Orthorhombic Zr2TiCo3Cu6 from first principles

Zr2TiCo3Cu6 was modelled from ZrCoCu2 (I4/mmm) by replacing 33.3% of the Zr by Ti in an ordered pattern.

Structure relaxed by r2SCAN in a DFT program. Relaxed separately: the hybrid HSE06, PBEsol and the machine-learned potential SevenNet-l3i5.

Computing times, on virtual CPUs of a shared AMD EPYC server
Method | k-points | One run
r2SCAN | 8×8×8 | 3.3 min on 1 CPU
PBEsol | 8×8×8 | 2.1 min on 1 CPU
r2SCAN (second run) | 8×8×8 | 2.3 min on 1 CPU
HSE06 | 8×8×8 | 90 s on 16 CPUs
SevenNet-l3i5 | n/a | under 1 s on 1 CPU
PBEsol+DMFT (w2dynamics) | 8×8×8 | not given
One run is the wall time to compute the 12-atom cell from scratch, at fixed geometry with those k-points, plus any analysis of its bands, orbitals and charges, which differs between methods. DMFT's k-points and times are for primitive cells, which can have fewer atoms, and one run covers its bands and all the iterations of its loop.

The properties listed below are for a state with no moment on Co. HSE06 tends to make a metal's bands too wide and its moments too large, so a GGA is often nearer to measurement. The density of states is a broadened average over interpolated bands, and can be 20% or more from the value at the Fermi level itself.

Orthorhombic, Fmmm (No. 69), with a = 5.016 Å, b = 8.220 Å, c = 15.071 Å
Co 4b (0, 0, 1/2), 8i (0, 0, 0.1605)
Cu 16j (1/4, 1/4, 0.0806), 8f (1/4, 1/4, 1/4)
Ti 4a (0, 0, 0)
Zr 8i (0, 0, 0.3335)

Property | r2SCAN | HSE06 | PBEsol | SevenNet-l3i5
Formation energy (eV/atom) | −0.092 | 0.026 | −0.180 | −0.155
Volume per atom (Å³) | 12.95 | 13.01 | 12.74 | 13.38
Bulk modulus (GPa) | 169 | n/a | 174 | n/a
Density of states within 0.4 eV of E_F (states/eV per atom) | 0.38 | 0.26 | 0.39 | n/a
Shear modulus (GPa) | 53 | n/a | 57 | n/a
Debye temperature from elasticity (K) | 359 | n/a | 371 | n/a

It has no band gap in r2SCAN. It has none in HSE06 either. Dynamical mean-field theory (PBEsol+DMFT in w2dynamics; U = 7.3 eV and J = 0.88 eV on Co d; U = 3.7 eV and J = 0.57 eV on Ti d) describes the paramagnet at 600 K. Such results depend on U and J. The paramagnet is a Fermi liquid. It has a mass enhancement of 1.1 and no large unscreened d moment.

At 0 K, PBEsol finds no imaginary vibration at the zone centre, though SevenNet-l3i5 finds almost no stiffness against one strain. Its r2SCAN energy of mixing from ZrCoCu2 and TiCoCu2 in the I4/mmm structure is +9 meV/atom.